Relaxed structures: SrAg2In5

The outermost plane of In on both faces of a (010) film of SrAg2In5 was replaced by Ga, Tl or Pb. The film has 24 atoms in its cell. They relaxed, at the in-plane lattice that an earlier step gave it.

A (010) film of SrAg2In5, about 12 Å thick (on the ordered crystal's own axes), relaxed in PBEsol:
24
Lattice="4.4105 0 0 0 10.9047 0 0 0 24.2674" pbc="T T F"
In 2.205 1.694 6.456
In 2.205 9.211 6.456
In 0 0 8.016
Ag 0 2.794 7.978
Ag 0 8.11 7.978
Sr 2.205 5.452 8.228
In 2.205 1.538 9.643
In 2.205 9.367 9.643
In 0 3.832 10.526
In 0 7.073 10.526
Sr 0 0 12.134
Ag 2.205 2.693 12.134
In 2.205 5.452 12.134
Ag 2.205 8.212 12.134
In 0 3.832 13.742
In 0 7.073 13.742
In 2.205 1.538 14.624
In 2.205 9.367 14.624
Sr 2.205 5.452 16.039
In 0 0 16.252
Ag 0 2.794 16.29
Ag 0 8.11 16.29
In 2.205 1.694 17.811
In 2.205 9.211 17.811

A (010) film of SrAg2In5, about 12 Å thick (on the ordered crystal's own axes), relaxed in r2SCAN:
24
Lattice="4.4105 0 0 0 10.9047 0 0 0 24.2674" pbc="T T F"
In 2.205 1.712 6.385
In 2.205 9.193 6.385
In 0 0 7.941
Ag 0 2.803 7.946
Ag 0 8.101 7.946
Sr 2.205 5.452 8.126
In 2.205 1.533 9.611
In 2.205 9.372 9.611
In 0 3.84 10.509
In 0 7.064 10.509
Sr 0 0 12.134
Ag 2.205 2.679 12.134
In 2.205 5.452 12.134
Ag 2.205 8.225 12.134
In 0 3.84 13.758
In 0 7.064 13.758
In 2.205 1.533 14.657
In 2.205 9.372 14.657
Sr 2.205 5.452 16.141
In 0 0 16.326
Ag 0 2.803 16.322
Ag 0 8.101 16.322
In 2.205 1.712 17.882
In 2.205 9.193 17.882

A (010) film of SrAg2In5, about 12 Å thick (on the ordered crystal's own axes), with Ga for the outermost In, relaxed in PBEsol:
24
Lattice="4.4105 0 0 0 10.9047 0 0 0 24.3557" pbc="T T F"
Ga 2.205 1.937 6.798
Ga 2.205 8.967 6.798
In 0 0 7.173
Ag 0 2.674 8.074
Ag 0 8.231 8.074
Sr 2.205 5.452 8.33
In 2.205 1.495 9.662
In 2.205 9.41 9.662
In 0 3.781 10.584
In 0 7.123 10.584
Sr 0 0 12.178
Ag 2.205 2.663 12.178
In 2.205 5.452 12.178
Ag 2.205 8.241 12.178
In 0 3.781 13.771
In 0 7.123 13.771
In 2.205 1.495 14.693
In 2.205 9.41 14.693
Sr 2.205 5.452 16.026
Ag 0 2.674 16.282
Ag 0 8.231 16.282
In 0 0 17.182
Ga 2.205 1.937 17.558
Ga 2.205 8.967 17.558

A (010) film of SrAg2In5, about 12 Å thick (on the ordered crystal's own axes), with Ga for the outermost In, relaxed in r2SCAN:
24
Lattice="4.4105 0 0 0 10.9047 0 0 0 24.3557" pbc="T T F"
Ga 2.205 1.942 6.753
Ga 2.205 8.962 6.753
In 0 0 7
Ag 0 2.652 8.042
Ag 0 8.252 8.042
Sr 2.205 5.452 8.233
In 2.205 1.497 9.633
In 2.205 9.407 9.633
In 0 3.781 10.562
In 0 7.124 10.562
Sr 0 0 12.178
Ag 2.205 2.661 12.178
In 2.205 5.452 12.178
Ag 2.205 8.244 12.178
In 0 3.781 13.794
In 0 7.124 13.794
In 2.205 1.497 14.722
In 2.205 9.407 14.722
Sr 2.205 5.452 16.123
Ag 0 2.652 16.313
Ag 0 8.252 16.313
In 0 0 17.356
Ga 2.205 1.942 17.603
Ga 2.205 8.962 17.603

A (010) film of SrAg2In5, about 12 Å thick (on the ordered crystal's own axes), with Tl for the outermost In, relaxed in PBEsol:
24
Lattice="4.4105 0 0 0 10.9047 0 0 0 24.3557" pbc="T T F"
Tl 2.205 1.822 6.287
Tl 2.205 9.083 6.287
In 0 0 7.873
Ag 0 2.784 8.104
Ag 0 8.12 8.104
Sr 2.205 5.452 8.361
In 2.205 1.534 9.628
In 2.205 9.371 9.628
In 0 3.829 10.614
In 0 7.076 10.614
Sr 0 0 12.178
Ag 2.205 2.656 12.178
In 2.205 5.452 12.178
Ag 2.205 8.249 12.178
In 0 3.829 13.742
In 0 7.076 13.742
In 2.205 1.534 14.728
In 2.205 9.371 14.728
Sr 2.205 5.452 15.994
Ag 0 2.784 16.252
Ag 0 8.12 16.252
In 0 0 16.483
Tl 2.205 1.822 18.069
Tl 2.205 9.083 18.069

A (010) film of SrAg2In5, about 12 Å thick (on the ordered crystal's own axes), with Tl for the outermost In, relaxed in r2SCAN:
24
Lattice="4.4105 0 0 0 10.9047 0 0 0 24.3557" pbc="T T F"
Tl 2.205 1.88 6.169
Tl 2.205 9.025 6.169
In 0 0 7.753
Ag 0 2.786 8.077
Ag 0 8.119 8.077
Sr 2.205 5.452 8.296
In 2.205 1.528 9.582
In 2.205 9.376 9.582
In 0 3.831 10.604
In 0 7.074 10.604
Sr 0 0 12.178
Ag 2.205 2.636 12.178
In 2.205 5.452 12.178
Ag 2.205 8.269 12.178
In 0 3.831 13.752
In 0 7.074 13.752
In 2.205 1.528 14.773
In 2.205 9.376 14.773
Sr 2.205 5.452 16.06
Ag 0 2.786 16.279
Ag 0 8.119 16.279
In 0 0 16.603
Tl 2.205 1.88 18.187
Tl 2.205 9.025 18.187

A (010) film of SrAg2In5, about 12 Å thick (on the ordered crystal's own axes), with Pb for the outermost In, relaxed in PBEsol:
24
Lattice="4.4105 0 0 0 10.9047 0 0 0 24.3557" pbc="T T F"
Pb 2.205 1.734 6.414
Pb 2.205 9.171 6.414
In 0 0 8.033
Ag 0 2.793 8.092
Ag 0 8.111 8.092
Sr 2.205 5.452 8.369
In 2.205 1.581 9.656
In 2.205 9.324 9.656
In 0 3.832 10.611
In 0 7.072 10.611
Sr 0 0 12.178
Ag 2.205 2.683 12.178
In 2.205 5.452 12.178
Ag 2.205 8.222 12.178
In 0 3.832 13.745
In 0 7.072 13.745
In 2.205 1.581 14.7
In 2.205 9.324 14.7
Sr 2.205 5.452 15.987
In 0 0 16.322
Ag 0 2.793 16.264
Ag 0 8.111 16.264
Pb 2.205 1.734 17.942
Pb 2.205 9.171 17.942

A (010) film of SrAg2In5, about 12 Å thick (on the ordered crystal's own axes), with Pb for the outermost In, relaxed in r2SCAN:
24
Lattice="4.4105 0 0 0 10.9047 0 0 0 24.3557" pbc="T T F"
Pb 2.205 1.753 6.341
Pb 2.205 9.151 6.341
In 0 0 7.955
Ag 0 2.803 8.059
Ag 0 8.102 8.059
Sr 2.205 5.452 8.28
In 2.205 1.578 9.621
In 2.205 9.327 9.621
In 0 3.838 10.596
In 0 7.067 10.596
Sr 0 0 12.178
Ag 2.205 2.669 12.178
In 2.205 5.452 12.178
Ag 2.205 8.236 12.178
In 0 3.838 13.76
In 0 7.067 13.76
In 2.205 1.578 14.735
In 2.205 9.327 14.735
Sr 2.205 5.452 16.076
Ag 0 2.803 16.297
Ag 0 8.102 16.297
In 0 0 16.401
Pb 2.205 1.753 18.015
Pb 2.205 9.151 18.015
